Relaxed structures: ScNbO4

In ScNbO4, every Sc atom was replaced by Al, Y or Lu. Each began in the structure of ScNbO4, and the atoms and the lattice relaxed within its symmetry.

ScNbO4 (P21/c), relaxed in r2SCAN (our DFT code):
{"group": "P2_1/c", "cell": {"a": 5.703, "b": 4.782, "c": 5.69, "beta": 113.14}, "sites": [["Nb", "2d", 0.5, 0, 0.5], ["O", "4e", 0.1683, 0.1828, 0.3643], ["O", "4e", 0.3616, 0.7056, 0.6678], ["Sc", "2a", 0, 0, 0]]}

ScNbO4 (P21/c), relaxed in AM05 (VASP):
{"group": "P2_1/c", "cell": {"a": 5.726, "b": 4.806, "c": 5.714, "beta": 113.49}, "sites": [["Nb", "2d", 0.5, 0, 0.5], ["O", "4e", 0.1665, 0.1848, 0.3625], ["O", "4e", 0.36, 0.7044, 0.6661], ["Sc", "2a", 0, 0, 0]]}

ScNbO4 (P21/c), relaxed in r2SCAN+D3(BJ)-ATM (our DFT code):
{"group": "P2_1/c", "cell": {"a": 5.693, "b": 4.773, "c": 5.681, "beta": 113.11}, "sites": [["Nb", "2d", 0.5, 0, 0.5], ["O", "4e", 0.1681, 0.1831, 0.3642], ["O", "4e", 0.3613, 0.7058, 0.6677], ["Sc", "2a", 0, 0, 0]]}

AlNbO4 (P21/c), relaxed in r2SCAN (our DFT code):
{"group": "P2_1/c", "cell": {"a": 5.417, "b": 4.606, "c": 5.481, "beta": 114.61}, "sites": [["Al", "2a", 0, 0, 0], ["Nb", "2d", 0.5, 0, 0.5], ["O", "4e", 0.1497, 0.2002, 0.3481], ["O", "4e", 0.3394, 0.6869, 0.643]]}

AlNbO4 (P21/c), relaxed in PBEsol (our DFT code):
{"group": "P2_1/c", "cell": {"a": 5.421, "b": 4.606, "c": 5.474, "beta": 114.69}, "sites": [["Al", "2a", 0, 0, 0], ["Nb", "2d", 0.5, 0, 0.5], ["O", "4e", 0.15, 0.1998, 0.3496], ["O", "4e", 0.3404, 0.6871, 0.6436]]}

AlNbO4 (P21/c), relaxed in AM05 (VASP):
{"group": "P2_1/c", "cell": {"a": 5.45, "b": 4.633, "c": 5.506, "beta": 114.69}, "sites": [["Al", "2a", 0, 0, 0], ["Nb", "2d", 0.5, 0, 0.5], ["O", "4e", 0.1485, 0.201, 0.3479], ["O", "4e", 0.3384, 0.6856, 0.6417]]}

YNbO4 (P21/c), unstable to distortion according to a learned potential, relaxed in AM05 (VASP):
{"group": "P2_1/c", "cell": {"a": 5.858, "b": 4.979, "c": 5.813, "beta": 110.95}, "sites": [["Nb", "2d", 0.5, 0, 0.5], ["O", "4e", 0.1746, 0.1627, 0.3788], ["O", "4e", 0.3759, 0.7118, 0.6815], ["Y", "2a", 0, 0, 0]]}

LuNbO4 (P21/c), relaxed in PBEsol (our DFT code):
{"group": "P2_1/c", "cell": {"a": 5.787, "b": 4.9, "c": 5.75, "beta": 111.7}, "sites": [["Lu", "2a", 0, 0, 0], ["Nb", "2d", 0.5, 0, 0.5], ["O", "4e", 0.1737, 0.1678, 0.3762], ["O", "4e", 0.3729, 0.7097, 0.6771]]}

LuNbO4 (P21/c), relaxed in AM05 (VASP):
{"group": "P2_1/c", "cell": {"a": 5.834, "b": 4.929, "c": 5.798, "beta": 111.99}, "sites": [["Lu", "2a", 0, 0, 0], ["Nb", "2d", 0.5, 0, 0.5], ["O", "4e", 0.173, 0.1704, 0.3743], ["O", "4e", 0.3712, 0.7096, 0.6761]]}

LuNbO4 (P21/c), relaxed in r2SCAN+D3(BJ)-ATM (our DFT code):
{"group": "P2_1/c", "cell": {"a": 5.793, "b": 4.9, "c": 5.758, "beta": 111.49}, "sites": [["Lu", "2a", 0, 0, 0], ["Nb", "2d", 0.5, 0, 0.5], ["O", "4e", 0.1741, 0.1674, 0.3764], ["O", "4e", 0.3725, 0.7104, 0.6773]]}

AlNbO4 (P21/c), held on the lattice of ScNbO4, relaxed in r2SCAN (our DFT code):
{"group": "P2_1/c", "cell": {"a": 5.703, "b": 4.782, "c": 5.69, "beta": 113.14}, "sites": [["Al", "2a", 0, 0, 0], ["Nb", "2d", 0.5, 0, 0.5], ["O", "4e", 0.1607, 0.1928, 0.3535], ["O", "4e", 0.3422, 0.6886, 0.6523]]}

AlNbO4 (P21/c), held on the lattice of ScNbO4, relaxed in PBEsol (our DFT code):
{"group": "P2_1/c", "cell": {"a": 5.686, "b": 4.772, "c": 5.671, "beta": 113.29}, "sites": [["Al", "2a", 0, 0, 0], ["Nb", "2d", 0.5, 0, 0.5], ["O", "4e", 0.1608, 0.1934, 0.3549], ["O", "4e", 0.3431, 0.6891, 0.6531]]}

AlNbO4 (P21/c), held on the lattice of ScNbO4, relaxed in AM05 (VASP):
{"group": "P2_1/c", "cell": {"a": 5.726, "b": 4.806, "c": 5.714, "beta": 113.49}, "sites": [["Al", "2a", 0, 0, 0], ["Nb", "2d", 0.5, 0, 0.5], ["O", "4e", 0.1595, 0.1936, 0.3524], ["O", "4e", 0.3409, 0.6877, 0.6512]]}
